Crystal record: Mn8Co4Si3Ge (P-43m)

Mn8Co4Si3Ge was modelled from Mn2CoGe (F-43m) by replacing 75% of the Ge by Si in an ordered pattern.

Method
r2SCAN: meta-GGA DFT (VASP), gave the structure
PBEsol: plane-wave DFT (VASP), relaxed for itself
PET-OMat-S: machine-learned potential, relaxed for itself

Computing times, on virtual CPUs of a shared Intel Xeon server
Method | k-points | One run
r2SCAN (VASP) | 6×6×6 | not given
PBEsol (VASP) | 6×6×6 | not given
PET-OMat-S | n/a | under 1 s on 1 CPU
PBEsol+DMFT (w2dynamics) | 6×6×6 | 11 min on 16 CPUs
One run is the wall time to compute the 16-atom cell from scratch, at fixed geometry with those k-points, plus any analysis of its bands, orbitals and charges, which differs between methods. DMFT's k-points and times are for primitive cells, which can have fewer atoms, and one run covers its bands and all the iterations of its loop.

r2SCAN tends to overstate a metal's moments. The formation energy's elemental references include antiferromagnetic fcc Mn. The density of states is a broadened average over interpolated bands, and can be 20% or more from the value at the Fermi level itself. The spins were started parallel, and another order may lie lower.

Structure
Cubic, P-43m (No. 215), with a = 5.678 Å
Mn 4e (0.247, 0.247, 0.753), 3c (0, 1/2, 1/2), 1a (0, 0, 0)
Co 4e (0.248, 0.248, 0.248)
Si 3d (0, 0, 1/2)
Ge 1b (1/2, 1/2, 1/2)

Properties
Formation energy (eV/atom): PBEsol gives −0.368, PET-OMat-S gives −0.353
Spin moment per atom (μB): PBEsol gives 0.75
Volume per atom (Å³): PBEsol gives 10.82, PET-OMat-S gives 11.33
Bulk modulus (GPa): PET-OMat-S gives 200
Density of states within 0.4 eV of E_F (states/eV per atom): PBEsol gives 0.73

Dynamical mean-field theory (PBEsol+DMFT in w2dynamics; U = 7.3 eV and J = 0.88 eV on Co d; U = 6 eV and J = 0.76 eV on Mn d) describes the paramagnet at 600 K. Such results depend on U and J. The paramagnet is a bad metal, in which d electrons of Mn scatter too strongly to form quasiparticles, so it has no mass enhancement. It has unscreened d moments of up to 2.9 μB.

Stability
At 0 K, PET-OMat-S finds no imaginary vibration at the zone centre. Its r2SCAN energy of mixing from Mn2CoGe and Mn2CoSi in the F-43m structure is −12 meV/atom.